Relaxed structures: Ba6ZrO8

Shear strain was applied to Ba6ZrO8 between [110] and [001]. The strain is the decrease of the right angle between them, in hundredths of a radian. Indices refer to the conventional cell of the ordered crystal (Fm-3m). Only the atoms relaxed in the strained cells.

Ba6ZrO8 (Fm-3m), relaxed in HSE06 (VASP):
{"group": "Fm-3m", "cell": {"a": 10.745}, "sites": [["Ba", "24d", 0, 0.25, 0.25], ["O", "8c", 0.25, 0.25, 0.25], ["O", "24e", 0, 0, 0.2005], ["Zr", "4a", 0, 0, 0]]}

Ba6ZrO8 (Fm-3m), relaxed in PBEsol (VASP):
{"group": "Fm-3m", "cell": {"a": 10.672}, "sites": [["Ba", "24d", 0, 0.25, 0.25], ["O", "8c", 0.25, 0.25, 0.25], ["O", "24e", 0, 0, 0.2016], ["Zr", "4a", 0, 0, 0]]}

Ba6ZrO8 (Fm-3m), +2.25% shear strain between [110] and [001], relaxed in HSE06 (VASP):
{"group": "C2/m", "cell": {"a": 13.021, "b": 7.598, "c": 7.598, "beta": 124.4}, "sites": [["Ba", "2b", 0, 0.5, 0], ["Ba", "2c", 0, 0, 0.5], ["Ba", "4e", 0.25, 0.25, 0], ["Ba", "4f", 0.25, 0.25, 0.5], ["O", "4i", 0.2005, 0, 0.1993], ["O", "4i", 0.25, 0.5, 0.252], ["O", "8j", 0.0006, 0.2005, 0.8001], ["Zr", "2a", 0, 0, 0]]}

Ba6ZrO8 (Fm-3m), +2.25% shear strain between [110] and [001], relaxed in PBEsol (VASP):
{"group": "C2/m", "cell": {"a": 12.931, "b": 7.546, "c": 7.546, "beta": 124.4}, "sites": [["Ba", "2b", 0, 0.5, 0], ["Ba", "2c", 0, 0, 0.5], ["Ba", "4e", 0.25, 0.25, 0], ["Ba", "4f", 0.25, 0.25, 0.5], ["O", "4i", 0.2016, 0, 0.2005], ["O", "4i", 0.25, 0.5, 0.2518], ["O", "8j", 0.0006, 0.2016, 0.799], ["Zr", "2a", 0, 0, 0]]}

Ba6ZrO8 (Fm-3m), +2.25% shear strain between [110] and [001], relaxed in r2SCAN (VASP):
{"group": "C2/m", "cell": {"a": 13.054, "b": 7.618, "c": 7.618, "beta": 124.4}, "sites": [["Ba", "2b", 0, 0.5, 0], ["Ba", "2c", 0, 0, 0.5], ["Ba", "4e", 0.25, 0.25, 0], ["Ba", "4f", 0.25, 0.25, 0.5], ["O", "4i", 0.2006, 0, 0.1995], ["O", "4i", 0.25, 0.5, 0.2518], ["O", "8j", 0.0006, 0.2006, 0.8], ["Zr", "2a", 0, 0, 0]]}

Ba6ZrO8 (Fm-3m), +4.5% shear strain between [110] and [001], relaxed in HSE06 (VASP):
{"group": "C2/m", "cell": {"a": 12.881, "b": 7.598, "c": 7.6, "beta": 123.54}, "sites": [["Ba", "2b", 0, 0.5, 0], ["Ba", "2c", 0, 0, 0.5], ["Ba", "4e", 0.25, 0.25, 0], ["Ba", "4f", 0.25, 0.25, 0.5], ["O", "4i", 0.2005, 0, 0.198], ["O", "4i", 0.2499, 0.5, 0.2539], ["O", "8j", 0.0013, 0.2005, 0.8007], ["Zr", "2a", 0, 0, 0]]}

Ba6ZrO8 (Fm-3m), +4.5% shear strain between [110] and [001], relaxed in PBEsol (VASP):
{"group": "C2/m", "cell": {"a": 12.793, "b": 7.546, "c": 7.548, "beta": 123.54}, "sites": [["Ba", "2b", 0, 0.5, 0], ["Ba", "2c", 0, 0, 0.5], ["Ba", "4e", 0.25, 0.25, 0], ["Ba", "4f", 0.25, 0.25, 0.5], ["O", "4i", 0.2016, 0, 0.1994], ["O", "4i", 0.2499, 0.5, 0.2535], ["O", "8j", 0.0011, 0.2016, 0.7995], ["Zr", "2a", 0, 0, 0]]}

Ba6ZrO8 (Fm-3m), +4.5% shear strain between [110] and [001], relaxed in r2SCAN (VASP):
{"group": "C2/m", "cell": {"a": 12.915, "b": 7.618, "c": 7.62, "beta": 123.54}, "sites": [["Ba", "2b", 0, 0.5, 0], ["Ba", "2c", 0, 0, 0.5], ["Ba", "4e", 0.25, 0.25, 0], ["Ba", "4f", 0.25, 0.25, 0.5], ["O", "4i", 0.2007, 0, 0.1983], ["O", "4i", 0.2499, 0.5, 0.2536], ["O", "8j", 0.0012, 0.2006, 0.8005], ["Zr", "2a", 0, 0, 0]]}

Ba6ZrO8 (Fm-3m), +6.75% shear strain between [110] and [001], relaxed in HSE06 (VASP):
{"group": "C2/m", "cell": {"a": 12.742, "b": 7.598, "c": 7.602, "beta": 122.67}, "sites": [["Ba", "2b", 0, 0.5, 0], ["Ba", "2c", 0, 0, 0.5], ["Ba", "4e", 0.25, 0.25, 0], ["Ba", "4f", 0.25, 0.25, 0.5], ["O", "4i", 0.2006, 0, 0.1968], ["O", "4i", 0.2498, 0.5, 0.2558], ["O", "8j", 0.0019, 0.2005, 0.8013], ["Zr", "2a", 0, 0, 0]]}

Ba6ZrO8 (Fm-3m), +6.75% shear strain between [110] and [001], relaxed in PBEsol (VASP):
{"group": "C2/m", "cell": {"a": 12.655, "b": 7.546, "c": 7.55, "beta": 122.67}, "sites": [["Ba", "2b", 0, 0.5, 0], ["Ba", "2c", 0, 0, 0.5], ["Ba", "4e", 0.25, 0.25, 0], ["Ba", "4f", 0.25, 0.25, 0.5], ["O", "4i", 0.2017, 0, 0.1984], ["O", "4i", 0.2498, 0.5, 0.2552], ["O", "8j", 0.0017, 0.2015, 0.8], ["Zr", "2a", 0, 0, 0]]}

Ba6ZrO8 (Fm-3m), +6.75% shear strain between [110] and [001], relaxed in r2SCAN (VASP):
{"group": "C2/m", "cell": {"a": 12.775, "b": 7.618, "c": 7.622, "beta": 122.67}, "sites": [["Ba", "2b", 0, 0.5, 0], ["Ba", "2c", 0, 0, 0.5], ["Ba", "4e", 0.25, 0.25, 0], ["Ba", "4f", 0.25, 0.25, 0.5], ["O", "4i", 0.2007, 0, 0.1972], ["O", "4i", 0.2498, 0.5, 0.2554], ["O", "8j", 0.0017, 0.2006, 0.801], ["Zr", "2a", 0, 0, 0]]}
